Relaxed structures: TaGeSi

Films of TaGeSi with (0001) faces were cut to different thicknesses. Each has the bulk's composition, and bare surfaces. The in-plane lattice was held at the bulk's, and all atoms relaxed.

The (0001) surface of TaGeSi (P3212), 6.7 Å film, relaxed in PBE (GPAW):
9
Lattice="4.908 0 0 -2.454 4.2505 0 0 0 17.4742" pbc="T T F"
Ge 1.41 3.593 6.32
Si -1.197 2.144 6.437
Ta 1.376 0.788 6.623
Ge 0 1.413 8.737
Ta 2.454 2.676 8.737
Si 0 4.113 8.737
Ta 3.532 0.788 10.851
Si 1.197 2.144 11.037
Ge -1.41 3.593 11.154

The (0001) surface of TaGeSi (P3212), 8.9 Å film, relaxed in PBE (GPAW):
12
Lattice="4.908 0 0 -2.454 4.2505 0 0 0 19.7113" pbc="T T F"
Ge 1.39 3.564 6.284
Si 3.622 2.128 6.428
Ta 1.325 0.744 6.6
Ge -0.021 1.408 8.709
Si -0.013 4.127 8.707
Ta 2.413 2.716 8.772
Ta 3.559 0.732 10.939
Si 1.114 2.175 11.004
Ge -1.245 3.528 11.002
Ta 1.306 0.775 13.111
Si 3.654 2.073 13.284
Ge 1.327 3.672 13.428

The (0001) surface of TaGeSi (P3212), 11.2 Å film, relaxed in PBE (GPAW):
15
Lattice="4.908 0 0 -2.454 4.2505 0 0 0 21.9484" pbc="T T F"
Ge 1.386 3.573 6.261
Si 3.612 2.181 6.411
Ta 1.325 0.759 6.605
Ge -0.033 1.452 8.687
Si 0.016 4.156 8.697
Ta 2.421 2.764 8.765
Ta 3.601 0.755 10.974
Si 1.149 2.17 10.974
Ge -1.243 3.551 10.974
Ta 1.271 0.772 13.183
Si -1.138 2.159 13.251
Ge 1.18 3.553 13.261
Ta 2.46 2.724 15.343
Si 2.371 0.032 15.538
Ge 0.053 1.264 15.687

The (0001) surface of TaGeSi (P3212), 13.4 Å film, relaxed in PBE (GPAW):
18
Lattice="4.908 0 0 -2.454 4.2505 0 0 0 24.1855" pbc="T T F"
Ge 1.394 3.566 6.254
Si 3.634 2.166 6.404
Ta 1.341 0.741 6.601
Ge -0.007 1.448 8.68
Si 0.053 4.151 8.686
Ta 2.447 2.768 8.761
Ta 3.647 0.732 10.969
Si 1.176 2.137 10.966
Ge -1.197 3.544 10.958
Ta 1.261 0.732 13.217
Si -1.176 2.137 13.22
Ge 1.197 3.544 13.228
Ta 2.461 2.768 15.425
Ge 0.007 1.448 15.505
Si -0.053 4.151 15.499
Ta 3.567 0.741 17.585
Si 1.274 2.166 17.782
Ge -1.394 3.566 17.932
